Relaxed structures: Ga5As4Sb

One point defect at a time was put into Ga5As4Sb: As-on-Ga antisite (site 5 of 5); Sb-on-As antisite (site 2 of 4). The perfect cell has 30 atoms. Its lattice was held, and the atoms relaxed.

Ga5As4Sb (Cm), relaxed in PBEsol (GPAW):
{"group": "Cm", "cell": {"a": 13.534, "b": 4.091, "c": 9.997, "beta": 119.58}, "sites": [["As", "2a", 0.1028, 0.5, 0.6529], ["As", "2a", 0.1978, 0, 0.0417], ["As", "2a", 0.4034, 0, 0.8588], ["As", "2a", 0.497, 0.5, 0.2473], ["Ga", "2a", 0.0021, 0, 0.0032], ["Ga", "2a", 0.0895, 0.5, 0.3977], ["Ga", "2a", 0.2018, 0, 0.7971], ["Ga", "2a", 0.297, 0.5, 0.1853], ["Ga", "2a", 0.409, 0, 0.6164], ["Sb", "2a", 0.2994, 0.5, 0.4496]]}

Ga5As4Sb (Cm), relaxed in PBE+D3(BJ) (CP2K):
{"group": "Cm", "cell": {"a": 13.568, "b": 4.1, "c": 10.026, "beta": 119.54}, "sites": [["As", "2a", 0.1028, 0.5, 0.6529], ["As", "2a", 0.1981, 0, 0.0411], ["As", "2a", 0.4036, 0, 0.8591], ["As", "2a", 0.4967, 0.5, 0.2463], ["Ga", "2a", 0.0027, 0, 0.0026], ["Ga", "2a", 0.0883, 0.5, 0.3977], ["Ga", "2a", 0.2021, 0, 0.7965], ["Ga", "2a", 0.297, 0.5, 0.1857], ["Ga", "2a", 0.4098, 0, 0.6183], ["Sb", "2a", 0.299, 0.5, 0.4499]]}

A neutral As-on-Ga antisite (site 5 of 5) in Ga5As4Sb (Cm), 30-atom cell, relaxed in PBEsol (GPAW):
30
Lattice="-6.7671 -6.1361 0.0054 -6.7671 6.1361 0.0054 4.9285 0 -8.6976" pbc="T T T"
Ga -8.589 0 -8.64
As 0.633 -2.07 -8.329
As -6.127 0 -8.319
As 0.633 2.07 -8.329
Ga -5.499 -2.04 -7.067
Ga 1.251 0 -7.138
Ga -5.499 2.04 -7.067
As -3.084 -2.154 -6.606
As -3.084 2.154 -6.606
As 3.641 0 -6.548
Ga -2.577 -4.132 -5.226
As -2.65 0 -5.237
Ga -2.577 4.132 -5.226
Sb -6.76 -2.028 -4.771
Sb 0.016 0 -4.813
Sb -6.76 2.028 -4.771
Ga -6.125 -4.082 -3.336
Ga -6.096 0 -3.299
Ga -6.125 4.082 -3.336
As -3.68 -4.1 -3.023
As -3.68 4.1 -3.023
As -3.678 0 -2.861
Ga -9.813 0 -1.757
Ga -3.019 -2.089 -1.731
Ga -3.019 2.089 -1.731
As -7.366 -4.101 -1.225
As -7.391 0 -1.222
As -7.366 4.101 -1.225
Ga -6.732 -2.053 -0.008
Ga -6.732 2.053 -0.008

A neutral As-on-Ga antisite (site 5 of 5) in Ga5As4Sb (Cm), 30-atom cell, relaxed in PBE+D3(BJ) (CP2K):
30
Lattice="-6.7842 -6.1504 0.0038 -6.7842 6.1504 0.0038 4.9388 0 -8.7253" pbc="T T T"
Ga -8.609 0 -8.672
As 0.633 -2.072 -8.364
As 0.633 2.072 -8.364
As -6.143 0 -8.345
Ga 1.265 0 -7.167
Ga -5.518 -2.05 -7.095
Ga -5.518 2.05 -7.095
As -3.099 -2.168 -6.633
As 3.657 0 -6.57
As -3.099 2.168 -6.633
As -2.662 0 -5.267
Ga -2.588 -4.143 -5.24
Ga -2.588 4.143 -5.24
Sb -6.778 -2.039 -4.787
Sb 0.021 0 -4.832
Sb -6.778 2.039 -4.787
Ga -6.142 -4.097 -3.334
Ga -6.11 0 -3.315
Ga -6.142 4.097 -3.334
As -3.69 -4.115 -3.032
As -3.69 4.115 -3.032
As -3.688 0 -2.881
Ga -9.83 0 -1.753
Ga -3.032 -2.094 -1.746
Ga -3.032 2.094 -1.746
As -7.391 -4.11 -1.227
As -7.402 0 -1.227
As -7.391 4.11 -1.227
Ga -6.749 -2.058 -0.002
Ga -6.749 2.058 -0.002

A neutral Sb-on-As antisite (site 2 of 4) in Ga5As4Sb (Cm), 30-atom cell, relaxed in PBEsol (GPAW):
30
Lattice="-6.7671 -6.1361 0.0054 -6.7671 6.1361 0.0054 4.9285 0 -8.6976" pbc="T T T"
Ga -1.84 -2.045 -8.655
Ga -1.797 -6.041 -8.602
Ga -1.797 1.95 -8.602
As 0.607 -2.045 -8.307
As -6.111 0.009 -8.323
As 0.656 2.036 -8.328
Ga -5.505 -2.045 -7.08
Ga 1.294 0.005 -7.093
Ga -5.473 2.041 -7.088
As -3.086 -6.122 -6.506
As -3.115 -2.045 -6.542
As -3.086 2.031 -6.506
Ga -2.606 -4.071 -5.216
Ga -2.606 -0.02 -5.216
Ga -2.538 4.091 -5.241
Sb -6.74 -2.045 -4.774
Sb -0.013 0.006 -4.825
Sb -6.78 2.039 -4.82
Ga -6.031 4.091 -3.446
Ga -6.13 -4.113 -3.336
Ga -6.13 0.023 -3.336
As -3.701 -4.104 -3.013
As -3.701 0.013 -3.013
As -3.62 4.091 -3.037
Ga -3.162 -2.045 -1.771
Ga -9.805 0 -1.758
Ga -3.038 2.046 -1.764
As -7.384 -4.068 -1.22
As -7.384 -0.022 -1.22
Sb -7.378 4.091 -1.23

A neutral Sb-on-As antisite (site 2 of 4) in Ga5As4Sb (Cm), 30-atom cell, relaxed in PBE+D3(BJ) (CP2K):
30
Lattice="-6.7842 -6.1504 0.0038 -6.7842 6.1504 0.0038 4.9388 0 -8.7253" pbc="T T T"
Ga -1.848 -2.05 -8.668
Ga -1.799 -6.054 -8.617
Ga -1.799 1.954 -8.617
As -6.123 0 -8.362
As 0.661 2.05 -8.366
As 0.607 -2.05 -8.34
Ga -5.522 -2.05 -7.094
Ga 1.298 0.012 -7.138
Ga -5.487 2.038 -7.134
As -3.128 -2.05 -6.555
As -3.1 -6.134 -6.527
As -3.1 2.034 -6.527
Ga -2.544 4.1 -5.272
Ga -2.619 -4.081 -5.231
Ga -2.619 -0.019 -5.231
Sb -6.758 -2.05 -4.775
Sb -0.012 0.019 -4.85
Sb -6.796 2.031 -4.846
Ga -6.05 4.1 -3.481
Ga -6.146 -4.125 -3.323
Ga -6.146 0.025 -3.323
As -3.632 4.1 -3.066
As -3.711 -4.115 -3.022
As -3.711 0.015 -3.022
Ga -3.17 -2.05 -1.786
Ga -9.828 -0.009 -1.783
Ga -3.044 2.059 -1.786
As -7.406 -4.077 -1.21
As -7.406 -0.023 -1.21
Sb -7.391 4.1 -1.24
